Relaxed structures: CrSiTe3

In CrSiTe3, every Si atom was replaced by Ge or Sn. Each began in the structure of CrSiTe3, and the atoms and the lattice relaxed within its symmetry.

CrSiTe3 (R-3), spin-polarized, relaxed in LDA (CP2K):
{"group": "R-3", "cell": {"a": 6.728, "c": 20.099}, "sites": [["Cr", "6c", 0, 0, 0.3344], ["Si", "6c", 0, 0, 0.0561], ["Te", "18f", 0.0029, 0.3663, 0.9162]]}

CrGeTe3 (R-3), spin-polarized, relaxed in LDA (CP2K):
{"group": "R-3", "cell": {"a": 6.796, "c": 19.954}, "sites": [["Cr", "6c", 0, 0, 0.3346], ["Ge", "6c", 0, 0, 0.0591], ["Te", "18f", 0.0034, 0.6286, 0.9158]]}

CrSnTe3 (R-3), spin-polarized, relaxed in rev-vdW-DF2 (VASP):
{"group": "R-3", "cell": {"a": 7.086, "c": 20.33}, "sites": [["Cr", "6c", 0, 0, 0.335], ["Sn", "6c", 0, 0, 0.0685], ["Te", "18f", 0.0043, 0.607, 0.916]]}

CrSnTe3 (R-3), spin-polarized, relaxed in LDA (CP2K):
{"group": "R-3", "cell": {"a": 6.989, "c": 19.965}, "sites": [["Cr", "6c", 0, 0, 0.335], ["Sn", "6c", 0, 0, 0.0676], ["Te", "18f", 0.004, 0.609, 0.9159]]}

CrGeTe3 (R-3), held on the lattice of CrSiTe3, spin-polarized, relaxed in rev-vdW-DF2 (VASP):
{"group": "R-3", "cell": {"a": 6.813, "c": 20.408}, "sites": [["Cr", "6c", 0, 0, 0.3347], ["Ge", "6c", 0, 0, 0.0591], ["Te", "18f", 0.0037, 0.3775, 0.9154]]}

CrGeTe3 (R-3), held on the lattice of CrSiTe3, spin-polarized, relaxed in LDA (CP2K):
{"group": "R-3", "cell": {"a": 6.728, "c": 20.099}, "sites": [["Cr", "6c", 0, 0, 0.3346], ["Ge", "6c", 0, 0, 0.0586], ["Te", "18f", 0.0034, 0.6271, 0.9155]]}
